Relaxed structures: Nb3Si

In Nb3Si, every Si atom was replaced by Ga, Ge, Sn or Pb. Each began in the structure of Nb3Si, and the atoms and the lattice relaxed within its symmetry.

Nb3Si (Pm-3m), unstable to distortion according to a learned potential, relaxed in PBEsol (GPAW):
{"group": "Pm-3m", "cell": {"a": 4.025}, "sites": [["Nb", "3c", 0, 0.5, 0.5], ["Si", "1a", 0, 0, 0]]}

Nb3Si (Pm-3m), unstable to distortion according to a learned potential, relaxed in PBE (CP2K):
{"group": "Pm-3m", "cell": {"a": 4.078}, "sites": [["Nb", "3c", 0, 0.5, 0.5], ["Si", "1a", 0, 0, 0]]}

Nb3Ga (Pm-3m), unstable to distortion according to a learned potential, relaxed in PBEsol (GPAW):
{"group": "Pm-3m", "cell": {"a": 4.058}, "sites": [["Ga", "1a", 0, 0, 0], ["Nb", "3c", 0, 0.5, 0.5]]}

Nb3Ga (Pm-3m), unstable to distortion according to a learned potential, relaxed in PBE (CP2K):
{"group": "Pm-3m", "cell": {"a": 4.12}, "sites": [["Ga", "1a", 0, 0, 0], ["Nb", "3c", 0, 0.5, 0.5]]}

Nb3Ge (Pm-3m), relaxed in PBEsol (GPAW):
{"group": "Pm-3m", "cell": {"a": 4.051}, "sites": [["Ge", "1a", 0, 0, 0], ["Nb", "3c", 0, 0.5, 0.5]]}

Nb3Ge (Pm-3m), relaxed in PBE (CP2K):
{"group": "Pm-3m", "cell": {"a": 4.115}, "sites": [["Ge", "1a", 0, 0, 0], ["Nb", "3c", 0, 0.5, 0.5]]}

Nb3Sn (Pm-3m), relaxed in PBEsol (GPAW):
{"group": "Pm-3m", "cell": {"a": 4.17}, "sites": [["Nb", "3c", 0, 0.5, 0.5], ["Sn", "1a", 0, 0, 0]]}

Nb3Sn (Pm-3m), relaxed in PBE (CP2K):
{"group": "Pm-3m", "cell": {"a": 4.243}, "sites": [["Nb", "3c", 0, 0.5, 0.5], ["Sn", "1a", 0, 0, 0]]}

Nb3Pb (Pm-3m), unstable to distortion according to a learned potential, relaxed in PBEsol (GPAW):
{"group": "Pm-3m", "cell": {"a": 4.204}, "sites": [["Nb", "3c", 0, 0.5, 0.5], ["Pb", "1a", 0, 0, 0]]}

Nb3Pb (Pm-3m), unstable to distortion according to a learned potential, relaxed in r2SCAN (VASP):
{"group": "Pm-3m", "cell": {"a": 4.247}, "sites": [["Nb", "3c", 0, 0.5, 0.5], ["Pb", "1a", 0, 0, 0]]}

Nb3Pb (Pm-3m), unstable to distortion according to a learned potential, relaxed in PBE (CP2K):
{"group": "Pm-3m", "cell": {"a": 4.291}, "sites": [["Nb", "3c", 0, 0.5, 0.5], ["Pb", "1a", 0, 0, 0]]}

Nb3Ga (Pm-3m), held on the lattice of Nb3Si, relaxed in PBEsol (GPAW):
{"group": "Pm-3m", "cell": {"a": 4.025}, "sites": [["Ga", "1a", 0, 0, 0], ["Nb", "3c", 0, 0.5, 0.5]]}

Nb3Ga (Pm-3m), held on the lattice of Nb3Si, relaxed in PBE (CP2K):
{"group": "Pm-3m", "cell": {"a": 4.078}, "sites": [["Ga", "1a", 0, 0, 0], ["Nb", "3c", 0, 0.5, 0.5]]}
